Crystal record: Co2Rh (I4/mcm)

This crystal was built from Co2Cu (I4/mcm; itself made from Al2Cu by substitution) by replacing Cu by Rh.

PBEsol: plane-wave DFT (VASP), gave the structure
PET-OMat-S: machine-learned potential, relaxed for itself

Computing times, on virtual CPUs of a shared server
Method | k-points | One run
PBEsol (VASP) | 10×10×10 | 2.6 min on 8 CPUs
PET-OMat-S | n/a | under 1 s on 1 CPU
One run is the wall time to compute the 6-atom cell from scratch, at fixed geometry with those k-points, plus any analysis of its bands, orbitals and charges, which differs between methods.

A machine-learned potential finds that this structure, once disturbed, distorts and gains at least 353 meV per atom. The density of states is a broadened average over interpolated bands, and can be 20% or more from the value at the Fermi level itself. The spins were started parallel, and another order may lie lower.

Tetragonal, I4/mcm (No. 140), with a = 5.600 Å, c = 4.877 Å
Co 8h (0.361, 0.139, 0)
Rh 4a (0, 0, 1/4)

Formation energy (eV/atom): PBEsol gives 0.451, PET-OMat-S gives 0.388
Spin moment per atom (μB): PBEsol gives 1.34
Volume per atom (Å³): PBEsol gives 12.74, PET-OMat-S gives 13.29
Density of states at E_F (states/eV per atom): PBEsol gives 1.24

It has no band gap in PBEsol, and the states at the Fermi level are mainly Co d and Rh d.

At 0 K, PET-OMat-S finds it unstable, with imaginary vibration at the zone centre (down to 61i cm⁻¹). In PBEsol it is unstable against its elements.